Relaxed structures: Ta2N

The amount of Sb in Ta2N was varied, by putting it in place of one Ta atom in cells of 27 and 9 atoms. In each cell the atoms and the lattice relaxed.

Sb substituting for Ta in Ta2N (P-31m), 5.56% Sb, relaxed in PBE (VASP):
27
Lattice="0 -4.8953 -5.285 4.6499 -4.9977 2.7384 -4.6499 -4.9977 2.7384" pbc="T T T"
Ta 0 -6.132 -3.49
N -1.528 -7.409 -2.569
N 1.528 -7.409 -2.569
Ta 0 -3.667 -1.825
Ta -3.088 -8.681 -1.698
Ta 3.088 -8.681 -1.698
Ta 0 -8.65 -1.623
Ta -1.54 -6.157 -0.81
Ta 1.54 -6.157 -0.81
Ta -1.572 -11.177 -0.739
Ta 1.572 -11.177 -0.739
N 0 -4.84 -0.129
N 0 -9.952 0.128
N -3.068 -7.43 0.07
N 3.068 -7.43 0.07
Ta -1.51 -3.78 0.947
Ta 1.51 -3.78 0.947
Ta -1.552 -8.729 1.03
Ta 1.552 -8.729 1.03
Ta 0 -11.179 1.912
Ta -3.128 -6.23 1.875
Ta 3.128 -6.23 1.875
Sb 0 -6.084 1.944
N -1.718 -7.585 2.837
N 1.718 -7.585 2.837
Ta 0 -8.725 3.701
N 0 -9.986 5.465

Sb substituting for Ta in Ta2N (P-31m), 16.7% Sb, relaxed in PBE (VASP):
9
Lattice="0 5.0011 -0.2493 4.7514 0.1322 -2.7167 -4.7514 0.1322 -2.7167" pbc="T T T"
Ta -1.547 1.403 -4.574
Ta 1.547 1.403 -4.574
Ta -3.18 3.911 -3.781
Ta 3.18 3.911 -3.781
Sb 0 4.062 -3.775
N -1.837 2.515 -2.738
N 1.837 2.515 -2.738
Ta 0 1.455 -1.927
N 0 0.151 -0.275

Sb substituting for Ta in Ta2N (P-31m), 16.7% Sb, relaxed in r2SCAN (VASP):
9
Lattice="0 4.9629 -0.2432 4.7551 0.1285 -2.703 -4.7551 0.1285 -2.703" pbc="T T T"
Ta -1.546 1.382 -4.549
Ta 1.546 1.382 -4.549
Ta -3.188 3.879 -3.759
Ta 3.188 3.879 -3.759
Sb 0 4.02 -3.748
N -1.855 2.495 -2.72
N 1.855 2.495 -2.72
Ta 0 1.451 -1.919
N 0 0.154 -0.278
